Relaxed structures: PdNi2Sn

The amount of In in PdNi2Sn was varied, by putting it in place of one Sn atom in cells of 32 and 16 atoms. In each cell the atoms and the lattice relaxed.

PdNi2Sn (P4/mmm), relaxed in r2SCAN+rVV10:
{"group": "P4/mmm", "cell": {"a": 3.834, "c": 3.698}, "sites": [["Ni", "2e", 0, 0.5, 0.5], ["Pd", "1a", 0, 0, 0], ["Sn", "1c", 0.5, 0.5, 0]]}

PdNi2Sn (P4/mmm), relaxed in HSE06:
{"group": "P4/mmm", "cell": {"a": 3.844, "c": 3.716}, "sites": [["Ni", "2e", 0, 0.5, 0.5], ["Pd", "1a", 0, 0, 0], ["Sn", "1c", 0.5, 0.5, 0]]}

PdNi2Sn (P4/mmm), relaxed in HSE12s:
{"group": "P4/mmm", "cell": {"a": 3.838, "c": 3.7}, "sites": [["Ni", "2e", 0, 0.5, 0.5], ["Pd", "1a", 0, 0, 0], ["Sn", "1c", 0.5, 0.5, 0]]}

In substituting for Sn in PdNi2Sn (P4/mmm), 12.5% In, relaxed in r2SCAN:
{"group": "I4/mmm", "cell": {"a": 7.701, "c": 14.847}, "sites": [["In", "2a", 0, 0, 0], ["Ni", "16n", 0, 0.2488, 0.3747], ["Ni", "16n", 0, 0.2525, 0.1253], ["Pd", "8f", 0.25, 0.25, 0.25], ["Pd", "8h", 0.2499, 0.2499, 0.5], ["Sn", "2b", 0, 0, 0.5], ["Sn", "4c", 0, 0.5, 0], ["Sn", "4d", 0, 0.5, 0.25], ["Sn", "4e", 0, 0, 0.2483]]}

In substituting for Sn in PdNi2Sn (P4/mmm), 12.5% In, relaxed in PBEsol:
{"group": "I4/mmm", "cell": {"a": 7.668, "c": 14.777}, "sites": [["In", "2a", 0, 0, 0], ["Ni", "16n", 0, 0.249, 0.3747], ["Ni", "16n", 0, 0.2522, 0.1252], ["Pd", "8f", 0.25, 0.25, 0.25], ["Pd", "8h", 0.2499, 0.2499, 0.5], ["Sn", "2b", 0, 0, 0.5], ["Sn", "4c", 0, 0.5, 0], ["Sn", "4d", 0, 0.5, 0.25], ["Sn", "4e", 0, 0, 0.2485]]}

In substituting for Sn in PdNi2Sn (P4/mmm), 12.5% In, relaxed in r2SCAN+rVV10:
{"group": "I4/mmm", "cell": {"a": 7.672, "c": 14.783}, "sites": [["In", "2b", 0, 0, 0.5], ["Ni", "16n", 0, 0.2489, 0.1253], ["Ni", "16n", 0, 0.2524, 0.3748], ["Pd", "8f", 0.25, 0.25, 0.25], ["Pd", "8h", 0.2499, 0.2499, 0], ["Sn", "2a", 0, 0, 0], ["Sn", "4c", 0, 0.5, 0], ["Sn", "4d", 0, 0.5, 0.25], ["Sn", "4e", 0, 0, 0.2517]]}

In substituting for Sn in PdNi2Sn (P4/mmm), 12.5% In, relaxed in HSE06:
{"group": "I4/mmm", "cell": {"a": 7.699, "c": 14.829}, "sites": [["In", "2a", 0, 0, 0], ["Ni", "16n", 0, 0.2486, 0.3746], ["Ni", "16n", 0, 0.2532, 0.1254], ["Pd", "8f", 0.25, 0.25, 0.25], ["Pd", "8h", 0.2495, 0.2495, 0.5], ["Sn", "2b", 0, 0, 0.5], ["Sn", "4c", 0, 0.5, 0], ["Sn", "4d", 0, 0.5, 0.25], ["Sn", "4e", 0, 0, 0.2481]]}

In substituting for Sn in PdNi2Sn (P4/mmm), 12.5% In, relaxed in HSE12s:
{"group": "I4/mmm", "cell": {"a": 7.69, "c": 14.754}, "sites": [["In", "2a", 0, 0, 0], ["Ni", "16n", 0, 0.2485, 0.3746], ["Ni", "16n", 0, 0.2535, 0.1255], ["Pd", "8f", 0.25, 0.25, 0.25], ["Pd", "8h", 0.2494, 0.2494, 0.5], ["Sn", "2b", 0, 0, 0.5], ["Sn", "4c", 0, 0.5, 0], ["Sn", "4d", 0, 0.5, 0.25], ["Sn", "4e", 0, 0, 0.248]]}

In substituting for Sn in PdNi2Sn (P4/mmm), 25% In, relaxed in r2SCAN:
{"group": "I4/mmm", "cell": {"a": 7.705, "c": 7.416}, "sites": [["In", "2b", 0, 0, 0.5], ["Ni", "16n", 0, 0.2513, 0.2487], ["Pd", "8h", 0.2495, 0.2495, 0.5], ["Sn", "2a", 0, 0, 0], ["Sn", "4c", 0, 0.5, 0]]}

In substituting for Sn in PdNi2Sn (P4/mmm), 25% In, relaxed in PBEsol:
{"group": "I4/mmm", "cell": {"a": 7.671, "c": 7.381}, "sites": [["In", "2b", 0, 0, 0.5], ["Ni", "16n", 0, 0.2512, 0.2489], ["Pd", "8h", 0.2496, 0.2496, 0.5], ["Sn", "2a", 0, 0, 0], ["Sn", "4c", 0, 0.5, 0]]}

In substituting for Sn in PdNi2Sn (P4/mmm), 25% In, relaxed in r2SCAN+rVV10:
{"group": "I4/mmm", "cell": {"a": 7.675, "c": 7.384}, "sites": [["In", "2b", 0, 0, 0.5], ["Ni", "16n", 0, 0.2512, 0.2488], ["Pd", "8h", 0.2495, 0.2495, 0.5], ["Sn", "2a", 0, 0, 0], ["Sn", "4c", 0, 0.5, 0]]}

In substituting for Sn in PdNi2Sn (P4/mmm), 25% In, relaxed in HSE06:
{"group": "I4/mmm", "cell": {"a": 7.715, "c": 7.385}, "sites": [["In", "2b", 0, 0, 0.5], ["Ni", "16n", 0, 0.2518, 0.2482], ["Pd", "8h", 0.2496, 0.2496, 0.5], ["Sn", "2a", 0, 0, 0], ["Sn", "4c", 0, 0.5, 0]]}

In substituting for Sn in PdNi2Sn (P4/mmm), 25% In, relaxed in HSE12s:
{"group": "I4/mmm", "cell": {"a": 7.697, "c": 7.372}, "sites": [["In", "2b", 0, 0, 0.5], ["Ni", "16n", 0, 0.252, 0.2482], ["Pd", "8h", 0.2497, 0.2497, 0.5], ["Sn", "2a", 0, 0, 0], ["Sn", "4c", 0, 0.5, 0]]}
